Crystal record: MgAgBi (P4/nmm)

This crystal was built from MgAgSb (P4/nmm) by replacing Sb by Bi.

How was it computed?
We optimised the atoms and lattice with plane-wave r2SCAN in our DFT code, keeping the symmetry. For comparison we relaxed it with the hybrid HSE06 (our DFT code) and PBEsol (our DFT code).

Computing times, on virtual CPUs of a shared AMD EPYC server
Method | k-points | One run
r2SCAN (our DFT code) | 8×8×5 | 42 s on 1 CPU
r2SCAN (VASP) | 8×8×5 | not given
PBEsol (our DFT code) | 8×8×5 | 24 s on 1 CPU
r2SCAN+rVV10 (our DFT code) | 8×8×5 | 28 s on 1 CPU
rMS-RPBEl (VASP) | 8×8×5 | not given
HSE06 (our DFT code) | 8×8×5 | 56 s on 6 CPUs
One run is the wall time to compute the 6-atom cell from scratch, at fixed geometry with those k-points, plus any analysis of its bands, orbitals and charges, which differs between methods.

HSE06 tends to make a metal's bands too wide and its moments too large, so a GGA is often nearer to measurement. The density of states is a broadened average over interpolated bands, and can be 20% or more from the value at the Fermi level itself.

Where are the atoms?
The crystal is tetragonal (P4/nmm). Its primitive cell in JSON:
{"lattice_angstrom": [[0.0, 0.0, 4.5243], [-4.5243, 0.0, 0.0], [0.0, -6.9209, 0.0]], "species": ["Mg", "Mg", "Ag", "Ag", "Bi", "Bi"], "fractional": [[0.5, 0.0, 0.2737], [0.0, 0.5, 0.7263], [0.0, 0.0, 0.0], [0.5, 0.5, 0.0], [0.5, 0.0, 0.71], [0.0, 0.5, 0.29]]}

What does the calculation predict?
Formation energy (eV/atom): r2SCAN gives −0.123, HSE06 gives −0.177, PBEsol gives −0.144
Volume per atom (Å³): r2SCAN gives 23.61, HSE06 gives 23.71, PBEsol gives 23.09
Bulk modulus (GPa): HSE06 gives 52, PBEsol gives 54
Density of states at E_F (states/eV per atom): r2SCAN gives 0.14, HSE06 gives 0.13, PBEsol gives 0.20
Shear modulus (GPa): HSE06 gives 12, PBEsol gives 9
Debye temperature from elasticity (K): HSE06 gives 145, PBEsol gives 128

It has no band gap in r2SCAN. It has none in HSE06 either.

What is known of its stability?
At 0 K, r2SCAN finds no imaginary vibration at the zone centre.